Crystal record: VIrAl2 (Fm-3m)

The starting structure is a calculated one from the Alexandria database (agm001086616).

We optimised the atoms and lattice with plane-wave PBEsol in VASP, keeping the symmetry. We then ran r2SCAN-L (VASP) on the result. For comparison we relaxed it with the machine-learned potential MACE-MPA-0.

Computing times, on virtual CPUs of a shared Intel Xeon server
Method | k-points | One run
PBEsol (VASP) | 10×10×10 | not given
r2SCAN-L (VASP) | 10×10×10 | not given
r2SCAN (GPAW) | 10×10×10 | 3.8 min on 2 CPUs
HLE17 (VASP) | 10×10×10 | not given
MACE-MPA-0 | n/a | under 1 s on 1 CPU
PBEsol+DMFT (w2dynamics) | 10×10×10 | not given
One run is the wall time to compute the 4-atom cell from scratch, at fixed geometry with those k-points, plus any analysis of its bands, orbitals and charges, which differs between methods. DMFT's k-points and times are for primitive cells, which can have fewer atoms, and one run covers its bands and all the iterations of its loop.

The orbital moments come from the runs for the magnetic anisotropy, which add spin-orbit coupling to each method's collinear density on a finer k-mesh than the one listed (in the first method, 13×13×13), with the spins along a cube axis. The element is V. Such a moment is a mean over its atoms, is positive along an atom's spin, and counts only what lies near the atom, in a way that differs between programs. In tests, PBEsol's were about right for Ni, but 25 to 40% below the measured ones for Fe and Co. r2SCAN-L is an orbital-free form of r2SCAN, which takes the density's Laplacian in place of the kinetic energy density. Bulk VIrAl2 was computed with parallel spins. At its relaxed geometry under PBEsol, the lower of two antiparallel starts ends about 80 meV per magnetic atom higher, and no other order was tried.

The crystal is cubic (Fm-3m). Its primitive cell in fractional coordinates:
a, b, c = 4.274, 4.274, 4.274 Å; α, β, γ = 60°, 60°, 60°
Al 0.25 0.25 0.25
Al 0.75 0.75 0.75
V 0 0 0
Ir 0.5 0.5 0.5

At 0 K, PBEsol finds no imaginary vibration at the zone centre, though MACE-MPA-0 finds it unstable, with imaginary vibration in a supercell of 32 atoms (down to 69i cm⁻¹).

Method | Formation energy (eV/atom) | Spin moment per atom (μB) | Volume per atom (Å³) | Orbital moment of the most magnetic element (μB)
PBEsol | −0.563 | 0.65 | 13.80 | 0.039
MACE-MPA-0 | −0.549 | n/a | 13.74 | n/a
r2SCAN-L | n/a | 0.68 | n/a | n/a

It has no band gap in PBEsol, and the states at the Fermi level are mainly V d and Ir d. Dynamical mean-field theory (PBEsol+DMFT in w2dynamics; U = 4.9 eV and J = 0.64 eV on V d) describes the paramagnet at 600 K. Such results depend on U and J. The paramagnet is a bad metal, in which d electrons of V scatter too strongly to form quasiparticles, so it has no mass enhancement. It has unscreened d moments of up to 2.7 μB.